Relaxed structures: SnPS3

In SnPS3, every Sn atom was replaced by Si or Ge. Each began in the structure of SnPS3, and the atoms and the lattice relaxed within its symmetry.

SiPS3 (Pc), relaxed in rVV10:
{"group": "Pc", "cell": {"a": 6.404, "b": 7.422, "c": 11.538, "beta": 122.03}, "sites": [["P", "2a", 0.4827, 0.3702, 0.3073], ["P", "2a", 0.4852, 0.1441, 0.1773], ["S", "2a", 0.1123, 0.426, 0.2108], ["S", "2a", 0.2558, 0.0403, 0.6883], ["S", "2a", 0.3475, 0.2692, 0.9916], ["S", "2a", 0.6489, 0.2903, 0.5062], ["S", "2a", 0.657, 0.4214, 0.7751], ["S", "2a", 0.8369, 0.0411, 0.2633], ["Si", "2a", 0.3323, 0.407, 0.5422], ["Si", "2a", 0.903, 0.1477, 0.0912]]}

GePS3 (Pc), relaxed in rVV10:
{"group": "Pc", "cell": {"a": 6.495, "b": 7.453, "c": 11.41, "beta": 123.81}, "sites": [["Ge", "2a", 0.2213, 0.3981, 0.9554], ["Ge", "2a", 0.7264, 0.1391, 0.4297], ["P", "2a", 0.1334, 0.1392, 0.3221], ["P", "2a", 0.8653, 0.3591, 0.188], ["S", "2a", 0.0892, 0.4344, 0.7036], ["S", "2a", 0.3038, 0.0448, 0.227], ["S", "2a", 0.3744, 0.2635, 0.5122], ["S", "2a", 0.6246, 0.2624, 0.99], ["S", "2a", 0.713, 0.4328, 0.2989], ["S", "2a", 0.9035, 0.0523, 0.8196]]}

GePS3 (Pc), held on the lattice of SnPS3, relaxed in r2SCAN+rVV10:
{"group": "Pc", "cell": {"a": 6.539, "b": 7.458, "c": 11.524, "beta": 123.8}, "sites": [["Ge", "2a", 0.2416, 0.4057, 0.9594], ["Ge", "2a", 0.7197, 0.1461, 0.4165], ["P", "2a", 0.1284, 0.1467, 0.321], ["P", "2a", 0.8689, 0.3668, 0.1913], ["S", "2a", 0.0952, 0.4303, 0.7133], ["S", "2a", 0.2994, 0.0506, 0.2306], ["S", "2a", 0.362, 0.2671, 0.5087], ["S", "2a", 0.6332, 0.2809, 0.9943], ["S", "2a", 0.7121, 0.4306, 0.2971], ["S", "2a", 0.8945, 0.039, 0.8147]]}

GePS3 (Pc), held on the lattice of SnPS3, relaxed in rVV10:
{"group": "Pc", "cell": {"a": 6.678, "b": 7.525, "c": 11.389, "beta": 124.17}, "sites": [["Ge", "2a", 0.2367, 0.4008, 0.9598], ["Ge", "2a", 0.7189, 0.1403, 0.4246], ["P", "2a", 0.1314, 0.1422, 0.3223], ["P", "2a", 0.8663, 0.3611, 0.1883], ["S", "2a", 0.0843, 0.4346, 0.7029], ["S", "2a", 0.2939, 0.0474, 0.2254], ["S", "2a", 0.3734, 0.2651, 0.5135], ["S", "2a", 0.6237, 0.2689, 0.9881], ["S", "2a", 0.7197, 0.4315, 0.3006], ["S", "2a", 0.9066, 0.0462, 0.8212]]}
